Computed properties of Hf3TaC4 (Pm-3m)

Hf3TaC4 was derived from TaC (Fm-3m) by replacing 75% of the Ta by Hf in an ordered pattern.

Method
VASP relaxed the cell in PBEsol, with PBE PAW potentials (C, Hf_pv, Ta_pv), a 520 eV cutoff, Gaussian smearing of 0.1 eV. A copy was also relaxed with the machine-learned potential PET-OMAD-S.

Computing times, on virtual CPUs of a shared server
Method | k-points | One run
PBEsol (VASP) | 9×9×9 | 35 s on 1 CPU
PET-OMAD-S | n/a | under 1 s on 1 CPU
One run is the wall time to compute the 8-atom cell from scratch, at fixed geometry with those k-points, plus any analysis of its bands, orbitals and charges, which differs between methods.

The formation energy's elemental references include diamond-cubic C. The thermal expansion is from quasi-harmonic theory to first order, for the perfect crystal. Against 85 measured crystals, PBEsol's mean coefficient was typically 8% off in insulators and 12% in metals, mostly too low, and one time in ten a quarter off or more. The phonons were computed in supercells, with k-meshes of their own and a smearing of 0.3 eV. The learned potential's expansion is only a rough guide: typically 10% off PBEsol's, and at times a third or more. A metal's electrons add a small part, which the learned potential leaves out. The heat capacity is that of harmonic phonons and any free electrons at the static lattice, with the work of expansion. Against 97 measured crystals, PBEsol's heat capacity was typically 1.5% off, and one time in ten 5% or more.

Structure
The crystal is cubic (Pm-3m). Its primitive cell in extended XYZ format, in Å:
8
Lattice="-4.5578 0 0 0 0 4.5578 0 4.5578 0" pbc="T T T"
C -2.279 2.279 2.279
C -2.279 0 0
C 0 0 2.279
C 0 2.279 0
Hf 0 0 0
Hf 0 2.279 2.279
Hf -2.279 2.279 0
Ta -2.279 0 2.279

Properties
Method | Formation energy (eV/atom) | Volume per atom (Å³) | Mean linear thermal expansion coefficient at 300 K (10⁻⁶/K) | Heat capacity at constant pressure at 300 K (J/(K·mol of atoms))
PBEsol | −0.965 | 11.84 | 5.51 | 18.9
PET-OMAD-S | −0.967 | 11.85 | 5.93 | 19.0

It has no band gap in PBEsol, and the states at the Fermi level are mainly Hf d, C p and Ta d.

Experiment
The measured lattice constant a is 4.59 Å (Deadmore, 1966; one of 2 reports; on samples of about this composition whose sites are disordered), while PBEsol gives 4.558 Å for the parent's cell size.

Stability
At 0 K, PBEsol finds no imaginary vibration at the zone centre. Its PBEsol energy of mixing from TaC and HfC in the Fm-3m structure is −25 meV/atom.